Relaxed structures: Mg2Zn2SeTe3

In strained Mg2Zn2SeTe3, one Te atom in 12 (site 3 of 3) was replaced by P or Sb. All runs used one cell of 32 atoms, in which the atoms and the lattice normal to the strained plane relaxed.

Mg2Zn2SeTe3 (Pm), under +2% of biaxial strain in the (001) plane ({0001} on the underlying hexagonal axes), relaxed in PBEsol (VASP):
{"group": "Pm", "cell": {"a": 7.508, "b": 4.413, "c": 7.618, "beta": 109.66}, "sites": [["Mg", "1a", 0.4949, 0, 0.4986], ["Mg", "1b", 0.5226, 0.5, 0.0101], ["Se", "1b", 0.8911, 0.5, 0.1298], ["Te", "1a", 0.3635, 0, 0.1184], ["Te", "1a", 0.8846, 0, 0.6272], ["Te", "1b", 0.3617, 0.5, 0.6254], ["Zn", "1a", 0.9913, 0, 0.0059], ["Zn", "1b", 0.9904, 0.5, 0.4844]]}

P substituting for Te (site 3 of 3) in Mg2Zn2SeTe3 (Pm), under +2% of biaxial strain in the (001) plane ({0001} on the underlying hexagonal axes), 1 in 12, relaxed in PBEsol (VASP):
32
Lattice="0 -8.8254 0 5.1142 -4.4127 6.9863 -10.1208 0 6.9416" pbc="T T T"
Zn -0.071 -8.823 0.079
Zn -0.071 -4.415 0.079
Mg -1.251 -2.206 3.324
Mg -1.023 -6.619 3.406
Mg -5.041 -8.825 3.491
Mg -5.041 -4.413 3.491
Mg 2.436 -8.611 3.659
Mg 2.436 -4.627 3.659
Te 1.306 -11.032 4.415
Te -2.47 -8.795 4.392
Te -6.391 -6.619 4.409
Te -2.47 -4.443 4.392
P 1.224 -6.619 4.469
Te -6.358 -2.206 4.453
Zn 1.447 -6.619 6.756
Zn 1.41 -11.032 7.044
Zn -2.56 -8.832 7.008
Zn -6.224 -6.619 7.039
Zn -2.56 -4.406 7.008
Zn -6.235 -2.206 7.088
Te 0.059 -8.801 7.722
Se -3.765 -6.619 7.705
Se 3.843 -6.619 7.716
Te 0.059 -4.437 7.722
Se -3.77 -2.206 7.706
Se 3.86 -11.032 7.775
Te -7.585 -8.813 7.813
Te -7.585 -4.425 7.813
Mg -3.827 -11.032 10.293
Mg -3.775 -6.619 10.301
Te -5.051 -8.814 11.383
Te -5.051 -4.424 11.383

Sb substituting for Te (site 3 of 3) in Mg2Zn2SeTe3 (Pm), under +2% of biaxial strain in the (001) plane ({0001} on the underlying hexagonal axes), 1 in 12, spin-polarized, relaxed in PBEsol (VASP):
32
Lattice="0 -8.8254 0 5.1098 -4.4127 7.1069 -10.1252 0 7.0721" pbc="T T T"
Zn -0.072 -8.831 0.072
Zn -0.072 -4.407 0.072
Mg -1.306 -6.619 3.345
Mg -1.271 -2.206 3.398
Mg -5.07 -8.826 3.57
Mg -5.07 -4.412 3.57
Te 1.262 -11.032 4.538
Te -2.512 -8.831 4.519
Te -6.366 -6.619 4.523
Te -2.512 -4.407 4.519
Te -6.371 -2.206 4.518
Sb 1.16 -6.619 4.568
Zn -6.215 -6.619 7.149
Zn 1.442 -6.619 7.11
Zn -6.212 -2.206 7.145
Zn 1.378 -11.032 7.17
Zn -2.568 -8.825 7.152
Zn -2.568 -4.413 7.152
Se 3.828 -11.032 7.85
Te -7.571 -8.827 7.89
Te 0.038 -8.826 7.921
Se -3.769 -6.619 7.863
Se 3.871 -6.619 7.908
Te -7.571 -4.411 7.89
Te 0.038 -4.412 7.921
Se -3.77 -2.206 7.861
Mg -3.771 -11.032 10.468
Mg -3.779 -6.619 10.47
Mg -7.541 -8.788 10.645
Mg -7.541 -4.45 10.645
Te -4.991 -8.827 11.613
Te -4.991 -4.411 11.613
